Crystal record: VZrCN (P4mm)

This crystal was built from TiZrCN (P4mm; itself made from TiN by substitution) by replacing Ti by V.

Method
VASP relaxed the cell in r2SCAN, with PBE PAW potentials (C, N, V_sv, Zr_sv), a 520 eV cutoff, Gaussian smearing of 0.1 eV. A copy was also relaxed with PBEsol (GPAW) and the machine-learned potential PET-OMat-S.

Computing times, on virtual CPUs of a shared AMD EPYC server
Method | k-points | One run
r2SCAN (VASP) | 12×12×5 | not given
PBEsol (GPAW) | 12×12×5 | 2.2 min on 8 CPUs
OFR2 (VASP) | 12×12×5 | not given
PET-OMat-S | n/a | under 1 s on 1 CPU
PBEsol+DMFT (w2dynamics) | 16×16×6 | not given
One run is the wall time to compute the 8-atom cell from scratch, at fixed geometry with those k-points, plus any analysis of its bands, orbitals and charges, which differs between methods. DMFT's k-points and times are for primitive cells, which can have fewer atoms, and one run covers its bands and all the iterations of its loop.

A machine-learned potential finds that this structure, once disturbed, distorts and gains at least 12 meV per atom. The formation energy's elemental references include diamond-cubic C. Optical values are for the mean permittivity over polarisations, from direct transitions, broadened by 0.1 eV or more, and lack excitons, local fields and phonons. They have a k-mesh of their own (20×20×8), which can leave them a few per cent off. Free electrons have Gaussian fillings of 0.2 eV here, and an assumed damping of 0.1 eV. In tests on known metals, the reflectance of orange or red light was typically 5 points off, but up to 30 in coloured ones such as copper and gold.

Properties
Property | Method and value
Formation energy (eV/atom) | r2SCAN gives −1.088, PBEsol gives −1.009, PET-OMat-S gives −0.956
Volume per atom (Å³) | r2SCAN gives 10.91, PBEsol gives 10.63, PET-OMat-S gives 10.97
Reflectance at 589 nm (%) | r2SCAN gives 42.2, PBEsol gives 39.1
Refractive index at 589 nm | r2SCAN gives 2.64, PBEsol gives 2.76

It has no band gap in r2SCAN, and the states at the Fermi level are mainly V d. In VASP, PBEsol gives a reflectance at 589 nm of 43.3% (while in GPAW it gives 39.1%). The hybrid HSE12s in the program VASP has no result, as it failed a test of convergence. The hybrid HSE06 in the program VASP has no result, as it failed a test of convergence. Dynamical mean-field theory (PBEsol+DMFT in w2dynamics; U = 5.8 eV and J = 0.64 eV on V d; a static U of 6 eV on N p) describes the paramagnet at 600 K. Such results depend on U and J, and some true Mott insulators stay metals. The paramagnet is a Fermi liquid. It has a mass enhancement of 1.9 and unscreened d moments of up to 1.0 μB.

Stability
At 0 K, PET-OMat-S finds it unstable, with imaginary vibration at the zone centre (down to 37i cm⁻¹).

Structure
The crystal is tetragonal (P4mm). Its primitive cell in fractional coordinates:
a, b, c = 3.14, 3.14, 8.852 Å; α, β, γ = 90°, 90°, 90°
C 0 0 0.7353
C 0.5 0.5 0.9966
N 0.5 0.5 0.509
N 0 0 0.2623
V 0.5 0.5 0.7348
V 0 0 0.5193
Zr 0 0 0.9835
Zr 0.5 0.5 0.2592